Relaxed structures: Sn3Se4S2

In a sheet of Sn3Se4S2, every Sn atom was replaced by V, Zr, Nb or Ta. Each began in the structure of Sn3Se4S2, and the atoms and the in-plane lattice relaxed within its symmetry.

A sheet of Sn3Se4S2, relaxed in PBEsol (GPAW):
9
Lattice="6.4852 -0.0007 0 -3.242 5.6168 0 0 0 16.2205" pbc="T T F"
Se 2.167 3.752 6.508
Se -1.075 5.609 6.508
S 5.396 1.872 6.666
Sn 0 0.038 8.11
Sn 3.243 1.872 8.11
Sn 0 3.706 8.11
S 1.089 1.872 9.555
Se -2.166 3.753 9.712
Se 1.076 5.608 9.712

A sheet of V3Se4S2, spin-polarized, relaxed in PBEsol (GPAW):
9
Lattice="5.576 -0.0006 0 -2.7875 4.8315 0 0 0 16.0969" pbc="T T F"
Se 1.866 3.232 6.446
Se -0.922 4.82 6.446
S 4.632 1.61 6.61
V 0 0.054 8.048
V 2.788 1.61 8.048
V 0 3.167 8.048
S 0.944 1.61 9.487
Se -1.865 3.233 9.651
Se 0.923 4.819 9.651

A sheet of Zr3Se4S2, relaxed in PBEsol (GPAW):
9
Lattice="6.4056 -0.0007 0 -3.2022 5.5438 0 0 0 16.2659" pbc="T T F"
Se 2.144 3.711 6.532
Se -1.058 5.528 6.532
S 5.32 1.847 6.725
Zr 0 0.035 8.133
Zr 3.203 1.847 8.133
Zr 0 3.661 8.133
S 1.086 1.848 9.541
Se -2.144 3.711 9.734
Se 1.059 5.528 9.734

A sheet of Nb3Se4S2, relaxed in PBEsol (GPAW):
9
Lattice="5.86 -0.0006 0 -2.9294 5.0745 0 0 0 16.2176" pbc="T T F"
Se 1.959 3.392 6.42
Se -0.971 5.065 6.42
S 4.872 1.691 6.598
Nb 0 0.038 8.109
Nb 2.93 1.691 8.109
Nb 0 3.345 8.109
S 0.988 1.691 9.619
Se -1.958 3.392 9.798
Se 0.972 5.065 9.798

A sheet of Ta3Se4S2, relaxed in PBEsol (GPAW):
9
Lattice="5.8968 -0.0006 0 -2.9479 5.107 0 0 0 16.2176" pbc="T T F"
Se 1.971 3.413 6.436
Se -0.977 5.098 6.436
S 4.903 1.702 6.615
Ta 0 0.036 8.109
Ta 2.949 1.702 8.109
Ta 0 3.369 8.109
S 0.994 1.702 9.602
Se -1.971 3.413 9.782
Se 0.978 5.098 9.782

A sheet of V3Se4S2, held on the lattice of Sn3Se4S2, spin-polarized, relaxed in PBEsol (GPAW):
9
Lattice="6.4851 -0.0007 0 -3.2419 5.617 0 0 0 16.2205" pbc="T T F"
S 5.372 1.872 6.763
Se 2.126 3.806 6.89
Se -1.117 5.555 6.89
V 0 0.378 8.11
V 3.243 1.872 8.11
V 0 3.367 8.11
Se -2.125 3.807 9.33
Se 1.118 5.554 9.33
S 1.114 1.872 9.458
